Computed properties of Pt4S2Se3Te3 (Cm)

The starting structure is that of PtSe2 (P-3m1), with 3/8 of the Se replaced by Te and 1/4 of the Se replaced by S in one ordered arrangement.

Structure relaxed by r2SCAN+D3(BJ) in our DFT code. Relaxed separately: rVV10 (our DFT code).

Computing times, on virtual CPUs of a shared AMD EPYC server
Method | k-points | One run
r2SCAN+D3(BJ) (our DFT code) | 8×5×8 | 3.1 min on 4 CPUs
r2SCAN+D3(BJ) (VASP) | 8×5×8 | not given
rVV10 (our DFT code) | 8×5×8 | 2.8 min on 4 CPUs
r2SCAN (our DFT code) | 8×5×8 | 2.2 min on 2 CPUs
HSE06+D3(BJ) (our DFT code) | 4×3×4 | 2.1 min on 4 CPUs
HISS (our DFT code) | 4×3×4 | 1.9 min on 4 CPUs
One run is the wall time to compute the 12-atom cell from scratch, at fixed geometry with those k-points, plus any analysis of its bands, orbitals and charges, which differs between methods.

The formation energy's elemental references include the S8 molecule. The density of states is a broadened average over interpolated bands, and can be 20% or more from the value at the Fermi level itself.

data_Pt4S2Se3Te3
_symmetry_space_group_name_H-M 'Cm'
_symmetry_Int_Tables_number 8
_cell_length_a 21.651
_cell_length_b 3.814
_cell_length_c 6.583
_cell_angle_alpha 90
_cell_angle_beta 107.29
_cell_angle_gamma 90
loop_
_atom_site_label
_atom_site_fract_x
_atom_site_fract_y
_atom_site_fract_z
S1 0.5542 0 0.883
S2 0.31 0 0.6401
Se1 0.0605 0 0.3977
Se2 0.4416 0 0.1082
Se3 0.9368 0 0.6069
Te1 0.6791 0 0.3441
Te2 0.1872 0 0.8563
Te3 0.824 0 0.1566
Pt1 0.001 0 0.9971
Pt2 0.4988 0 0.5042
Pt3 0.7536 0 0.7444
Pt4 0.2531 0 0.2615

Formation energy (eV/atom): r2SCAN+D3(BJ) gives −0.413, rVV10 gives −0.343
Volume per atom (Å³): r2SCAN+D3(BJ) gives 21.62, rVV10 gives 22.82
Density of states within 0.4 eV of E_F (states/eV per atom): r2SCAN+D3(BJ) gives 0.31, rVV10 gives 0.37

It has no band gap in r2SCAN+D3(BJ).